Relaxed structures: CaScTaIr2

Films of CaScTaIr2 with (100) faces were cut to different thicknesses. Each has the bulk's composition, and bare surfaces. The in-plane lattice was held at the bulk's, and all atoms relaxed.

CaScTaIr2 (I-4m2), relaxed in PBEsol:
{"group": "I-4m2", "cell": {"a": 4.336, "c": 10.903}, "sites": [["Ca", "2a", 0, 0, 0], ["Ir", "4e", 0, 0, 0.3821], ["Sc", "2d", 0, 0.5, 0.75], ["Ta", "2c", 0, 0.5, 0.25]]}

CaScTaIr2 (I-4m2), relaxed in r2SCAN+rVV10:
{"group": "I-4m2", "cell": {"a": 4.353, "c": 10.927}, "sites": [["Ca", "2a", 0, 0, 0], ["Ir", "4e", 0, 0, 0.3822], ["Sc", "2d", 0, 0.5, 0.75], ["Ta", "2c", 0, 0.5, 0.25]]}

The (100) surface of CaScTaIr2 (I-4m2), 4.3 Å film, relaxed in r2SCAN:
10
Lattice="10.9573 0 0 0 4.3673 0 0 0 15.1681" pbc="T T F"
Sc 2.52 0 6.183
Ca 5.657 2.184 6.475
Ta 8.412 0 6.712
Ir 1.169 2.184 6.87
Ir 9.635 2.184 7.111
Ir 4.157 0 8.057
Ir 6.648 0 8.298
Ta 2.933 2.184 8.456
Ca 0.178 0 8.693
Sc 7.998 2.184 8.985

The (100) surface of CaScTaIr2 (I-4m2), 4.3 Å film, relaxed in PBEsol:
10
Lattice="10.9027 0 0 0 4.3363 0 0 0 15.1681" pbc="T T F"
Sc 2.542 0 6.199
Ca 5.611 2.168 6.547
Ta 8.346 0 6.696
Ir 1.175 2.168 6.837
Ir 9.583 2.168 7.064
Ir 4.132 0 8.105
Ir 6.626 0 8.331
Ta 2.895 2.168 8.472
Ca 0.16 0 8.621
Sc 7.993 2.168 8.969

The (100) surface of CaScTaIr2 (I-4m2), 4.3 Å film, relaxed in r2SCAN+rVV10:
10
Lattice="10.9268 0 0 0 4.3538 0 0 0 15.1681" pbc="T T F"
Sc 2.511 0 6.176
Ca 5.643 2.177 6.473
Ta 8.388 0 6.71
Ir 1.165 2.177 6.869
Ir 9.61 2.177 7.116
Ir 4.146 0 8.053
Ir 6.629 0 8.299
Ta 2.925 2.177 8.458
Ca 0.179 0 8.695
Sc 7.975 2.177 8.992

The (100) surface of CaScTaIr2 (I-4m2), 6.5 Å film, relaxed in r2SCAN:
15
Lattice="10.9573 0 0 0 4.3673 0 0 0 17.3363" pbc="T T F"
Sc 2.602 0 6.422
Ir 9.592 2.184 6.455
Ta 8.303 0 6.558
Ir 1.201 2.184 6.703
Ca 5.583 2.184 6.805
Ca 0.048 0 8.668
Ir 4.137 0 8.668
Ir 6.844 0 8.668
Ta 2.689 2.184 8.668
Sc 8.421 2.184 8.668
Ca 5.583 2.184 10.531
Ir 1.201 2.184 10.633
Ta 8.303 0 10.778
Sc 2.602 0 10.915
Ir 9.592 2.184 10.882

The (100) surface of CaScTaIr2 (I-4m2), 6.5 Å film, relaxed in PBEsol:
15
Lattice="10.9027 0 0 0 4.3363 0 0 0 17.3363" pbc="T T F"
Sc 2.587 0 6.432
Ir 9.552 2.168 6.467
Ta 8.255 0 6.553
Ir 1.194 2.168 6.719
Ca 5.55 2.168 6.837
Ca 0.036 0 8.668
Ir 4.125 0 8.668
Ir 6.819 0 8.668
Ta 2.686 2.168 8.668
Sc 8.378 2.168 8.668
Ca 5.55 2.168 10.499
Ir 1.194 2.168 10.617
Ta 8.255 0 10.784
Sc 2.587 0 10.905
Ir 9.552 2.168 10.869

The (100) surface of CaScTaIr2 (I-4m2), 6.5 Å film, relaxed in r2SCAN+rVV10:
15
Lattice="10.9268 0 0 0 4.3538 0 0 0 17.3363" pbc="T T F"
Sc 2.596 0 6.418
Ir 9.569 2.177 6.459
Ta 8.275 0 6.555
Ir 1.196 2.177 6.711
Ca 5.566 2.177 6.802
Ca 0.046 0 8.668
Ir 4.132 0 8.668
Ir 6.825 0 8.668
Ta 2.686 2.177 8.668
Sc 8.396 2.177 8.668
Ca 5.566 2.177 10.535
Ir 1.196 2.177 10.626
Ta 8.275 0 10.781
Sc 2.596 0 10.918
Ir 9.569 2.177 10.877

The (100) surface of CaScTaIr2 (I-4m2), 8.7 Å film, relaxed in r2SCAN:
20
Lattice="10.9573 0 0 0 4.3673 0 0 0 19.5044" pbc="T T F"
Sc 2.543 0 6.293
Ir 9.563 2.184 6.628
Ta 8.282 0 6.687
Ir 1.16 2.184 6.71
Ca 5.644 2.184 6.721
Ir 4.189 0 8.376
Ta 2.757 2.184 8.526
Ca 0.046 0 8.684
Ir 6.782 0 8.656
Sc 8.342 2.184 8.811
Sc 2.864 0 10.694
Ir 1.303 2.184 10.848
Ca 5.524 2.184 10.821
Ta 8.236 0 10.978
Ir 9.667 2.184 11.129
Ca 0.165 0 12.784
Ir 6.638 0 12.795
Ta 2.804 2.184 12.818
Ir 4.085 0 12.876
Sc 8.022 2.184 13.211

The (100) surface of CaScTaIr2 (I-4m2), 8.7 Å film, relaxed in PBEsol:
20
Lattice="10.9027 0 0 0 4.3363 0 0 0 19.5044" pbc="T T F"
Sc 2.534 0 6.319
Ir 9.523 2.168 6.641
Ta 8.236 0 6.691
Ir 1.156 2.168 6.73
Ca 5.606 2.168 6.769
Ir 4.169 0 8.396
Ta 2.746 2.168 8.55
Ca 0.043 0 8.679
Ir 6.751 0 8.667
Sc 8.298 2.168 8.808
Sc 2.847 0 10.696
Ir 1.3 2.168 10.837
Ca 5.494 2.168 10.825
Ta 8.197 0 10.955
Ir 9.62 2.168 11.108
Ca 0.155 0 12.736
Ir 6.608 0 12.774
Ta 2.784 2.168 12.814
Ir 4.071 0 12.864
Sc 7.986 2.168 13.185

The (100) surface of CaScTaIr2 (I-4m2), 8.7 Å film, relaxed in r2SCAN+rVV10:
20
Lattice="10.9268 0 0 0 4.3538 0 0 0 19.5044" pbc="T T F"
Sc 2.536 0 6.29
Ir 9.538 2.177 6.636
Ta 8.254 0 6.691
Ir 1.154 2.177 6.716
Ca 5.627 2.177 6.721
Ir 4.182 0 8.379
Ta 2.752 2.177 8.529
Ca 0.046 0 8.685
Ir 6.763 0 8.668
Sc 8.32 2.177 8.817
Sc 2.857 0 10.688
Ir 1.299 2.177 10.836
Ca 5.51 2.177 10.82
Ta 8.215 0 10.976
Ir 9.645 2.177 11.126
Ca 0.163 0 12.783
Ir 6.617 0 12.788
Ta 2.791 2.177 12.813
Ir 4.074 0 12.868
Sc 7.999 2.177 13.215
